Computed properties of Pb2CdSTe2 (P-3m1)

Pb2CdSTe2 was modelled from Pb2SnSTe2 (P-3m1; itself made from PbTe by substitution) by replacing Sn by Cd.

VASP relaxed the cell in PBEsol, with PBE PAW potentials (S, Cd, Te, Pb_d), a 450 eV cutoff, Gaussian smearing of 0.1 eV. That geometry also served for the hybrid HSE06 (VASP). A copy was also relaxed with the machine-learned potential PET-OMAD-S.

Computing times, on virtual CPUs of a shared Intel Xeon server
Method | k-points | One run
PBEsol (VASP) | 10×10×4 | 1.8 min on 1 CPU
r2SCAN (VASP) | 10×10×4 | 4.7 min on 1 CPU
HSE06 (VASP) | 5×5×2 | 5.2 min on 4 CPUs
PET-OMAD-S | n/a | under 1 s on 1 CPU
One run is the wall time to compute the 6-atom cell from scratch, at fixed geometry with those k-points, plus any analysis of its bands, orbitals and charges, which differs between methods.

Spin-orbit coupling is left out of the properties listed below, though the crystal holds Pb and Te. The formation energy's elemental references include the S8 molecule. For the thermal conductivity, force constants were fitted to randomly displaced supercells, with k-meshes of their own, for the phonons' Boltzmann equation with three-phonon, four-phonon and isotope scattering. The crystal is perfect, ordered and at its 0 K volume, and conduction by electrons is left out. With PBEsol, half of 51 measured crystals came within a fifth and nine in ten within a factor of 1.7, not counting the softest and most anharmonic, for which no value is given. Heat that tunnels between modes is added, by Wigner's formula. For soft crystals, as here, the conductivity has typically come out a fifth too low. A random alloy can conduct several times less than an ordered one.

Trigonal, P-3m1 (No. 164), with a = 4.337 Å, c = 10.506 Å
S 1b (0, 0, 1/2)
Cd 1a (0, 0, 0)
Te 2d (2/3, 1/3, 0.1574)
Pb 2d (1/3, 2/3, 0.3487)

At 0 K, PBEsol finds no imaginary vibration at the zone centre.

Method | Band gap (eV) | Formation energy (eV/atom) | Volume per atom (Å³) | Mean lattice thermal conductivity at 300 K (W/(m K))
PBEsol | 0.20 | −0.386 | 28.53 | 1.00
HSE06 | 0.72 | n/a | n/a | n/a
PET-OMAD-S | n/a | −0.389 | 28.54 | n/a

r2SCAN in the program VASP disagrees on the formation energy, giving −0.528 eV/atom.